Relaxed structures: Ca2PtPd3Ga4

In Ca2PtPd3Ga4, one Ga atom in 12 (site 2 of 3) was replaced by Si, Zn or Cd. All runs used one cell of 30 atoms, in which the atoms and the lattice relaxed.

Ca2PtPd3Ga4 (C222), relaxed in PBEsol:
{"group": "C222", "cell": {"a": 5.76, "b": 5.761, "c": 10.995}, "sites": [["Ca", "4k", 0.25, 0.25, 0.2504], ["Ga", "2c", 0, 0.5, 0.5], ["Ga", "2d", 0, 0, 0.5], ["Ga", "4k", 0.25, 0.25, 0.8661], ["Pd", "2a", 0, 0, 0], ["Pd", "4k", 0.25, 0.25, 0.6391], ["Pt", "2b", 0, 0.5, 0]]}

Ca2PtPd3Ga4 (C222), relaxed in HSE06:
{"group": "C222", "cell": {"a": 5.801, "b": 5.804, "c": 11.155}, "sites": [["Ca", "4k", 0.25, 0.25, 0.2522], ["Ga", "2c", 0, 0.5, 0.5], ["Ga", "2d", 0, 0, 0.5], ["Ga", "4k", 0.25, 0.25, 0.8684], ["Pd", "2a", 0, 0, 0], ["Pd", "4k", 0.25, 0.25, 0.6411], ["Pt", "2b", 0, 0.5, 0]]}

Si substituting for Ga (site 2 of 3) in Ca2PtPd3Ga4 (C222), 1 in 12, relaxed in PBEsol:
{"group": "C222", "cell": {"a": 5.772, "b": 17.297, "c": 10.912}, "sites": [["Ca", "4k", 0.25, 0.25, 0.7466], ["Ca", "8l", 0.2471, 0.4163, 0.2509], ["Ga", "2c", 0, 0.5, 0.5], ["Ga", "4h", 0, 0.1668, 0.5], ["Ga", "4h", 0, 0.3356, 0.5], ["Ga", "4k", 0.25, 0.25, 0.135], ["Ga", "8l", 0.2499, 0.0838, 0.8655], ["Pd", "2a", 0, 0, 0], ["Pd", "4g", 0, 0.333, 0], ["Pd", "4k", 0.25, 0.25, 0.3633], ["Pd", "8l", 0.2381, 0.0793, 0.6361], ["Pt", "2b", 0, 0.5, 0], ["Pt", "4g", 0, 0.1669, 0], ["Si", "2d", 0, 0, 0.5]]}

Si substituting for Ga (site 2 of 3) in Ca2PtPd3Ga4 (C222), 1 in 12, relaxed in HSE06:
{"group": "C222", "cell": {"a": 5.813, "b": 17.446, "c": 11.049}, "sites": [["Ca", "4k", 0.25, 0.25, 0.7437], ["Ca", "8l", 0.2465, 0.4161, 0.2528], ["Ga", "2c", 0, 0.5, 0.5], ["Ga", "4h", 0, 0.1658, 0.5], ["Ga", "4h", 0, 0.3362, 0.5], ["Ga", "4k", 0.25, 0.25, 0.1333], ["Ga", "8l", 0.2498, 0.084, 0.868], ["Pd", "2a", 0, 0, 0], ["Pd", "4g", 0, 0.3328, 0], ["Pd", "4k", 0.25, 0.25, 0.3627], ["Pd", "8l", 0.2372, 0.0784, 0.6383], ["Pt", "2b", 0, 0.5, 0], ["Pt", "4g", 0, 0.1671, 0], ["Si", "2d", 0, 0, 0.5]]}

Zn substituting for Ga (site 2 of 3) in Ca2PtPd3Ga4 (C222), 1 in 12, relaxed in PBEsol:
{"group": "C222", "cell": {"a": 5.759, "b": 17.25, "c": 10.999}, "sites": [["Ca", "4k", 0.25, 0.25, 0.7501], ["Ca", "8l", 0.2493, 0.0832, 0.2505], ["Ga", "2c", 0, 0.5, 0.5], ["Ga", "4h", 0, 0.1649, 0.5], ["Ga", "4h", 0, 0.3327, 0.5], ["Ga", "4k", 0.25, 0.25, 0.1341], ["Ga", "8l", 0.2498, 0.0832, 0.8662], ["Pd", "2a", 0, 0, 0], ["Pd", "4g", 0, 0.3334, 0], ["Pd", "4k", 0.25, 0.25, 0.3611], ["Pd", "8l", 0.2461, 0.416, 0.64], ["Pt", "2b", 0, 0.5, 0], ["Pt", "4g", 0, 0.1667, 0], ["Zn", "2d", 0, 0, 0.5]]}

Zn substituting for Ga (site 2 of 3) in Ca2PtPd3Ga4 (C222), 1 in 12, relaxed in HSE06:
{"group": "C222", "cell": {"a": 5.805, "b": 17.408, "c": 11.145}, "sites": [["Ca", "4k", 0.25, 0.25, 0.7498], ["Ca", "8l", 0.2493, 0.0832, 0.2519], ["Ga", "2c", 0, 0.5, 0.5], ["Ga", "4h", 0, 0.1657, 0.5], ["Ga", "4h", 0, 0.3321, 0.5], ["Ga", "4k", 0.25, 0.25, 0.1311], ["Ga", "8l", 0.2497, 0.083, 0.8684], ["Pd", "2a", 0, 0, 0], ["Pd", "4g", 0, 0.3336, 0], ["Pd", "4k", 0.25, 0.25, 0.3584], ["Pd", "8l", 0.2452, 0.4152, 0.6416], ["Pt", "2b", 0, 0.5, 0], ["Pt", "4g", 0, 0.1664, 0], ["Zn", "2d", 0, 0, 0.5]]}

Cd substituting for Ga (site 2 of 3) in Ca2PtPd3Ga4 (C222), 1 in 12, relaxed in PBEsol:
{"group": "C222", "cell": {"a": 5.768, "b": 17.318, "c": 11.075}, "sites": [["Ca", "4k", 0.25, 0.25, 0.7548], ["Ca", "8l", 0.2463, 0.0831, 0.2482], ["Cd", "2d", 0, 0, 0.5], ["Ga", "2c", 0, 0.5, 0.5], ["Ga", "4h", 0, 0.167, 0.5], ["Ga", "4h", 0, 0.3296, 0.5], ["Ga", "4k", 0.25, 0.25, 0.1318], ["Ga", "8l", 0.2494, 0.4171, 0.8674], ["Pd", "2a", 0, 0, 0], ["Pd", "4g", 0, 0.3336, 0], ["Pd", "4k", 0.25, 0.25, 0.3574], ["Pd", "8l", 0.2328, 0.4109, 0.6436], ["Pt", "2b", 0, 0.5, 0], ["Pt", "4g", 0, 0.1664, 0]]}

Cd substituting for Ga (site 2 of 3) in Ca2PtPd3Ga4 (C222), 1 in 12, relaxed in HSE06:
{"group": "C222", "cell": {"a": 5.819, "b": 17.478, "c": 11.205}, "sites": [["Ca", "4k", 0.25, 0.25, 0.7533], ["Ca", "8l", 0.2466, 0.0832, 0.2498], ["Cd", "2d", 0, 0, 0.5], ["Ga", "2c", 0, 0.5, 0.5], ["Ga", "4h", 0, 0.1678, 0.5], ["Ga", "4h", 0, 0.3299, 0.5], ["Ga", "4k", 0.25, 0.25, 0.1295], ["Ga", "8l", 0.2495, 0.4172, 0.8696], ["Pd", "2a", 0, 0, 0], ["Pd", "4g", 0, 0.3337, 0], ["Pd", "4k", 0.25, 0.25, 0.3554], ["Pd", "8l", 0.2332, 0.4105, 0.6454], ["Pt", "2b", 0, 0.5, 0], ["Pt", "4g", 0, 0.1663, 0]]}
